Zr2NbReS8 (Imm2)

This crystal was modelled from Zr2NbMoS8 (Imm2; itself made from MoS2 by substitution) by replacing Mo by Re.

Structure relaxed by r2SCAN+D3(BJ) in our DFT code. Relaxed separately: rVV10 (our DFT code) and the hybrid HSE06+D3(BJ) (our DFT code).

Computing times, on virtual CPUs of a shared AMD EPYC server
Method | k-points | One run
r2SCAN+D3(BJ) (our DFT code) | 9×9×9 | 2.4 min on 2 CPUs
r2SCAN+D3(BJ) (VASP) | 9×9×9 | not given
rVV10 (our DFT code) | 9×9×9 | 2.9 min on 1 CPU
HSE06+D3(BJ) (our DFT code) | 9×9×9 | 3.8 min on 16 CPUs
One run is the wall time to compute the 12-atom cell from scratch, at fixed geometry with those k-points, plus any analysis of its bands, orbitals and charges, which differs between methods.

The formation energy's elemental references include the S8 molecule. HSE06+D3(BJ) (our DFT code): In tests on layered crystals, this functional made a layer's own lattice about 1% too small, and put the layers about 3% too close. HSE06+D3(BJ) tends to make a metal's bands too wide and its moments too large, so a GGA is often nearer to measurement. The density of states is a broadened average over interpolated bands, and can be 20% or more from the value at the Fermi level itself. A review of the runs doubts the density of states from r2SCAN+D3(BJ) (our DFT code), as the average over energy may be far from the value at the Fermi level itself, and can even change the other way.

The crystal is orthorhombic, Imm2 (No. 44), with a = 3.374 Å, b = 24.624 Å, c = 5.853 Å. Its sites are S 4d (0, 0.0603, 0.677), 4d (0, 0.3143, 0.325), 4d (0, 0.1832, 0.340), 4d (0, 0.4380, 0.657); Zr 4d (0, 0.2541, 0.666); Nb 2a (0, 0, 0.334); Re 2b (0, 1/2, 0.337).

Formation energy (eV/atom): r2SCAN+D3(BJ) gives −1.298, rVV10 gives −1.174, HSE06+D3(BJ) gives −1.297
Volume per atom (Å³): r2SCAN+D3(BJ) gives 20.26, rVV10 gives 20.82, HSE06+D3(BJ) gives 18.98
Density of states within 0.4 eV of E_F (states/eV per atom): r2SCAN+D3(BJ) gives 0.30, rVV10 gives 0.33

It has no band gap in r2SCAN+D3(BJ), and the states at the Fermi level are mainly Zr d.